Computed properties of LiAgB2H8 (P3m1)

The starting structure is that of LiBH4 (P6_3mc), with half of the Li replaced by Ag in one ordered arrangement.

We optimised the atoms and lattice with plane-wave PBEsol in Quantum ESPRESSO, keeping the symmetry. We then ran G0W0@PBE (VASP) on the result. For comparison we relaxed it with the machine-learned potential PET-MAD-S 1.6.

Computing times, on virtual CPUs of a shared server
Method | k-points | One run
PBEsol (Quantum ESPRESSO) | 7×7×3 | not given
rSCAN (GPAW) | 7×7×3 | 3.9 min on 2 CPUs
PBE0@PBE (GPAW) | 4×4×2 | 89 s on 2 CPUs
G0W0@PBE (VASP) | 3×3×2 | not given
PET-MAD-S 1.6 | n/a | under 1 s on 1 CPU
One run is the wall time to compute the 12-atom cell from scratch, at fixed geometry with those k-points, plus any analysis of its bands, orbitals and charges, which differs between methods.

A machine-learned potential finds that this structure, once disturbed, distorts and gains at least 22 meV per atom. The G0W0@PBE gap is rough, as its k-mesh is coarse.

The crystal is trigonal (P3m1). Its primitive cell in fractional coordinates:
a, b, c = 4.207, 4.207, 7.49 Å; α, β, γ = 90°, 90°, 120°
H 0.3333 0.6667 0.362
H 0.6667 0.3333 0.8793
H 0.1719 0.3438 0.5833
H 0.6562 0.8281 0.5833
H 0.1719 0.8281 0.5833
H 0.826 0.6519 0.0999
H 0.3481 0.174 0.0999
H 0.826 0.174 0.0999
Li 0.3333 0.6667 0.1107
B 0.3333 0.6667 0.5238
B 0.6667 0.3333 0.046
Ag 0.6667 0.3333 0.6186

Band gap (eV): PBEsol gives 3.48, G0W0@PBE gives 5.50
Formation energy (eV/atom): PBEsol gives −0.115, PET-MAD-S 1.6 gives −0.063
Volume per atom (Å³): PBEsol gives 9.57, PET-MAD-S 1.6 gives 9.97
Harmonic-mean electron mass (m_e): PBEsol gives 0.667

In PBEsol the gap is direct; the conduction edge is mainly B s and Ag s.

At 0 K, PET-MAD-S 1.6 finds it unstable, with imaginary vibration at the zone centre (down to 411i cm⁻¹).